Crystal record: AsGa2AlN4 (P-42m)

This crystal was derived from InGa2AlN4 (P-42m; itself made from Ga3AlN4 by substitution) by replacing In by As.

We optimised the atoms and lattice with plane-wave PBE in VASP, keeping the symmetry. For comparison we relaxed it with the machine-learned potential PET-OMat-S.

Computing times, on virtual CPUs of a shared server
Method | k-points | One run
PBE (VASP) | 8×8×8 | 4.8 min on 1 CPU
PET-OMat-S | n/a | under 1 s on 1 CPU
One run is the wall time to compute the 8-atom cell from scratch, at fixed geometry with those k-points, plus any analysis of its bands, orbitals and charges, which differs between methods.

A machine-learned potential finds that this structure, once disturbed, distorts and gains at least 57 meV per atom. The density of states is a broadened average over interpolated bands, and can be 20% or more from the value at the Fermi level itself.

The crystal is tetragonal (P-42m). Its primitive cell in POSCAR format:
AsGa2AlN4
1.0
4.6526 0 0
0 4.6526 0
0 0 4.6124
N Al Ga As
4 1 2 1
Direct
0.7703 0.7703 0.2573
0.7703 0.2297 0.7427
0.2297 0.7703 0.7427
0.2297 0.2297 0.2573
0 0 0
0.5 0 0.5
0 0.5 0.5
0.5 0.5 0

Formation energy (eV/atom): PBE gives −0.200, PET-OMat-S gives −0.244
Volume per atom (Å³): PBE gives 12.48, PET-OMat-S gives 12.46
Density of states at E_F (states/eV per atom): PBE gives 0.11

It has no band gap in PBE.

At 0 K, PET-OMat-S finds it unstable against strain.